Monoclinic ZrTiNb4N6 from first principles

The starting structure is that of NbN (Fm-3m), with 1/6 of the Nb replaced by Zr and 1/6 of the Nb replaced by Ti in one ordered arrangement.

How was it computed?
Structure relaxed by r2SCAN in the program VASP. Relaxed separately: PBEsol (Quantum ESPRESSO) and the machine-learned potential PET-OMAD-S.

Computing times, on virtual CPUs of a shared Intel Xeon server
Method | k-points | One run
r2SCAN (VASP) | 7×7×6 | not given
r2SCAN (GPAW) | 7×7×6 | 14 min on 8 CPUs
PBEsol (Quantum ESPRESSO) | 7×7×6 | not given
PET-OMAD-S | n/a | under 1 s on 1 CPU
One run is the wall time to compute the 12-atom cell from scratch, at fixed geometry with those k-points, plus any analysis of its bands, orbitals and charges, which differs between methods.

A machine-learned potential finds that this structure, once disturbed, distorts and gains at least 5 meV per atom. The density of states is a broadened average over interpolated bands, and can be 20% or more from the value at the Fermi level itself.

What does the calculation predict?
Method | Formation energy (eV/atom) | Volume per atom (Å³) | Density of states within 0.4 eV of E_F (states/eV per atom)
r2SCAN | −1.452 | 10.79 | 0.36
PBEsol | −1.466 | 10.51 | 0.40
PET-OMAD-S | −1.446 | 10.53 | n/a

It has no band gap in r2SCAN, and the states at the Fermi level are mainly Nb d.

What is known of its stability?
At 0 K, PET-OMAD-S finds it unstable, with imaginary vibration at the zone centre (down to 112i cm⁻¹).

Where are the atoms?
Monoclinic, C2 (No. 5), with a = 5.492 Å, b = 9.207 Å, c = 5.381 Å, β = 107.9°
N 4c (0.269, 0.255, 0.260), 4c (0.228, 0.584, 0.224), 4c (0.244, 0.911, 0.243)
Ti 2a (0, 0.753, 0)
Zr 2b (0, 0.582, 1/2)
Nb 2b (0, 0.937, 1/2), 2b (0, 0.235, 1/2), 2a (0, 0.094, 0), 2a (0, 0.397, 0)